Relaxed structures: SnSe2

One point defect at a time was put into a sheet of strained SnSe2: Sn-on-Se antisite; Sn vacancy. The perfect cell has 36 atoms. Its lattice was held, and the atoms relaxed.

A sheet of SnSe2, under +0.5% of biaxial strain in its plane, relaxed in PBE (GPAW):
36
Lattice="0 13.4692 0 -11.6647 -6.7346 0 0 0 16.1889" pbc="T T F"
Se -9.721 -5.612 6.509
Se -7.776 -2.245 6.509
Se -3.888 -2.245 6.509
Se -9.721 1.122 6.509
Se -5.832 1.122 6.509
Se -1.944 1.122 6.509
Se -7.776 4.49 6.509
Se -3.888 4.49 6.509
Se 0 4.49 6.509
Se -5.832 7.857 6.509
Se -1.944 7.857 6.509
Se 0 11.224 6.509
Sn -9.721 -3.367 8.094
Sn -5.832 -3.367 8.094
Sn -7.776 0 8.094
Sn -3.888 0 8.094
Sn 0 0 8.094
Sn -9.721 3.367 8.094
Sn -5.832 3.367 8.094
Sn -1.944 3.367 8.094
Sn -7.776 6.735 8.094
Sn -3.888 6.735 8.094
Sn 0 6.735 8.094
Sn -1.944 10.102 8.094
Se -7.776 -4.49 9.68
Se -9.721 -1.122 9.68
Se -5.832 -1.122 9.68
Se -1.944 -1.122 9.68
Se -7.776 2.245 9.68
Se -3.888 2.245 9.68
Se 0 2.245 9.68
Se -9.721 5.612 9.68
Se -5.832 5.612 9.68
Se -1.944 5.612 9.68
Se -3.888 8.979 9.68
Se 0 8.979 9.68

A neutral Sn-on-Se antisite in a sheet of SnSe2, under +0.5% of biaxial strain in its plane, 36-atom cell, relaxed in PBE (GPAW):
36
Lattice="0 13.4692 0 -11.6647 -6.7346 0 0 0 16.1889" pbc="T T F"
Sn -11.25 6.954 5.926
Se -2.099 1.264 6.314
Se -11.623 4.265 6.293
Se -7.756 4.262 6.326
Se -5.794 1.088 6.448
Se -3.804 4.515 6.412
Se -1.866 7.825 6.447
Se -5.667 8.009 6.359
Se -9.676 1.079 6.544
Se -3.856 11.237 6.481
Se -7.851 -2.252 6.645
Se -11.432 -2.41 6.688
Sn -7.814 6.756 7.808
Sn -3.854 0.005 8.033
Sn -5.796 3.402 7.955
Sn -3.88 6.774 7.968
Sn -1.916 10.112 8.02
Sn -11.644 0.071 8.132
Sn -7.684 0.069 8.122
Sn -9.637 3.38 8.07
Sn -1.919 3.401 8.08
Sn -5.808 10.096 8.09
Sn -9.629 -3.057 8.595
Sn -11.445 6.795 8.802
Se -5.873 5.689 9.469
Se -11.654 2.313 9.643
Se -3.879 2.29 9.594
Se -1.946 5.641 9.636
Se -3.825 8.986 9.627
Se -5.759 -1.108 9.672
Se -1.971 -1.126 9.702
Se -7.664 2.3 9.657
Se -7.73 -4.416 9.765
Se -9.681 -0.835 9.911
Se -9.579 5.382 9.921
Se -0.014 2.43 9.969

A neutral Sn vacancy in a sheet of SnSe2, under +0.5% of biaxial strain in its plane, 36-atom cell, relaxed in PBE (GPAW):
35
Lattice="0 13.4692 0 -11.6647 -6.7346 0 0 0 16.1889" pbc="T T F"
Se -9.45 -5.445 5.986
Se -7.657 -2.168 6.402
Se -7.789 4.32 6.408
Se -0.162 4.58 6.408
Se -5.716 7.938 6.402
Se -9.672 1.039 6.479
Se -3.945 4.59 6.479
Se -5.61 1.082 6.677
Se -1.877 8.086 6.677
Se -3.738 -2.147 6.755
Se -1.507 1.124 7.133
Se -11.454 4.884 7.133
Sn -9.744 -3.452 7.687
Sn -7.871 6.773 7.687
Sn -5.846 -3.364 8.104
Sn -7.738 -0.087 8.104
Sn -9.607 3.151 8.104
Sn -5.846 3.37 8.104
Sn -2.084 3.59 8.104
Sn -0.013 6.738 8.104
Sn -3.954 6.828 8.104
Sn -3.821 -0.032 8.521
Sn -1.948 10.192 8.521
Se -0.237 1.857 9.076
Se -10.185 5.617 9.076
Se -7.953 -4.581 9.453
Se -9.814 -1.345 9.531
Se -6.081 5.659 9.531
Se -7.746 2.151 9.729
Se -2.02 5.701 9.729
Se -5.976 -1.198 9.806
Se -11.529 2.161 9.8
Se -3.903 2.42 9.8
Se -4.034 8.909 9.806
Se -2.241 -1.283 10.222
